Relaxed structures: Sn3Se2Te

The crystal structure of Sn3Se2Te was changed from P-3m1 to P3m1 or Cmc21. The composition was held, and the atoms and the lattice relaxed within each structure's symmetry.

Sn3Se2Te (P-3m1), started as P-3m1, relaxed in r2SCAN+rVV10 (VASP):
{"group": "P-3m1", "cell": {"a": 4.325, "c": 10.537}, "sites": [["Se", "2d", "1/3", "2/3", 0.3405], ["Sn", "1b", 0, 0, 0.5], ["Sn", "2d", "1/3", "2/3", 0.8187], ["Te", "1a", 0, 0, 0]]}

Sn3Se2Te (Cmc21), unstable to distortion according to a learned potential, relaxed in rev-vdW-DF2 (VASP):
{"group": "Cmc2_1", "cell": {"a": 11.958, "b": 10.971, "c": 6.288}, "sites": [["Se", "8b", 0.1614, 0.3433, 0.9815], ["Sn", "4a", 0, 0.1659, 0.9889], ["Sn", "8b", 0.1897, 0.3555, 0.5281], ["Te", "4a", 0, 0.186, 0.4785]]}
